Hexagonal LaGaAl from first principles

The starting structure is a calculated one from the Alexandria database (agm001268109).

The geometry is from PBEsol (420 eV cutoff) under symmetry constraints. Values from the hybrid HSE06 follow a separate relaxation.

Computing times, on virtual CPUs of a shared AMD EPYC server
Method | k-points | One run
PBEsol | 10×10×8 | 13 s on 1 CPU
r2SCAN | 10×10×8 | 24 s on 1 CPU
HSE06 | 8×8×7 | 58 s on 2 CPUs
One run is the wall time to compute the 3-atom cell from scratch, at fixed geometry with those k-points, plus any analysis of its bands, orbitals and charges, which differs between methods.

The plasma energy is the unscreened one, from the bands' slopes on the Fermi surface, which was sampled on a fine grid of its own, and not on the k-mesh. It is not the plasmon's energy, which is shifted by transitions between bands. Among metals that have been measured, Drude fits to optical data mostly come within 10% of such values for simple and noble metals. They are up to about 40% lower for transition metals and their compounds, and lower still for strongly correlated ones. The mean over directions is a root mean square. The resistivity is only the part that phonons cause in a perfect, ordered crystal, by the Boltzmann equation with harmonic phonons and no thermal expansion. In tests, half of 74 compounds measured 1.1 to 2 times r2SCAN's value, or 1.2 to 2.1 times PBEsol's, in part from their defects. A quarter measured more, carbides often several times as much, and a few about a third less than was computed. The mean over directions is the inverse of the mean conductivity, and is near a polycrystal's value. HSE06 tends to make a metal's bands too wide and its moments too large, so a GGA is often nearer to measurement.

The crystal is hexagonal (P-6m2). Its primitive cell in POSCAR format:
LaGaAl
1.0
4.3394 0 0
-2.1697 3.758 0
0 0 4.3746
Al Ga La
1 1 1
Direct
0.6667 0.3333 0.5
0.3333 0.6667 0.5
0 0 0

Method | Formation energy (eV/atom) | Volume per atom (Å³) | Resistivity from phonons at 300 K (mean over directions), in μΩ cm | Drude plasma energy (mean over directions), in eV
PBEsol | −0.596 | 23.78 | 42.9 | 3.70
HSE06 | −0.715 | 24.65 | n/a | n/a

It has no band gap in PBEsol. It has none in HSE06 either.

At 0 K, PBEsol finds no imaginary vibration in a supercell of 144 atoms.